Crystal record: TiVO4 (P21/m)

The starting structure is that of TiO2 (Pnma), with 1/2 of the Ti replaced by V in one ordered arrangement.

How was it computed?
The geometry is from PBE (VASP, 520 eV cutoff) under symmetry constraints. Single-point runs followed with local-orbital PBE+U (SIESTA; U = 3 eV on Ti 3d, U = 3 eV on V 3d). Values from the machine-learned potential MACE-MPA-0 follow a separate relaxation.

Computing times, on virtual CPUs of a shared server
Method | k-points | One run
PBE (VASP) | 5×7×3 | not given
PBE+U (SIESTA) | 5×7×3 | 5.2 min on 4 CPUs
r2SCAN (VASP) | 5×7×3 | not given
MACE-MPA-0 | n/a | under 1 s on 1 CPU
One run is the wall time to compute the 12-atom cell from scratch, at fixed geometry with those k-points, plus any analysis of its bands, orbitals and charges, which differs between methods.

In PBE+U, the conduction edge lies off the points of symmetry and was only roughly located, which at times puts the electron mass 10% or more off. The spins were started parallel, and another order may lie lower.

Where are the atoms?
The crystal is monoclinic, P21/m (No. 11), with a = 5.885 Å, b = 3.713 Å, c = 9.020 Å, β = 91.4°. Its sites are O 2e (0.436, 1/4, 0.079), 2e (0.252, 1/4, 0.760), 2e (0.043, 3/4, 0.579), 2e (0.247, 3/4, 0.273); Ti 2e (0.492, 3/4, 0.136); V 2e (0.000, 3/4, 0.367). Ti has 5 O at 1.75 to 1.99 Å; V has 5 O at 1.71 to 1.94 Å.

What is known of its stability?
At 0 K, MACE-MPA-0 finds no imaginary vibration in a supercell of 48 atoms.

What does the calculation predict?
Property | Method and value
Band gap (eV) | PBE gives 0.25, PBE+U gives 1.53
Formation energy (eV/atom) | PBE gives −2.708
Spin moment per atom (μB) | PBE gives 0.17, PBE+U gives 0.17
Volume per atom (Å³) | PBE gives 16.42, MACE-MPA-0 gives 16.96
Bulk modulus (GPa) | MACE-MPA-0 gives 107
Harmonic-mean electron mass (m_e) | PBE+U gives 1.406

The PBE gap is so narrow that the bands may be crossed or inverted.

What has been measured?
A sample of this composition has been made, with a cell that fits P42/mnm (quoted by Hiroi, 2015).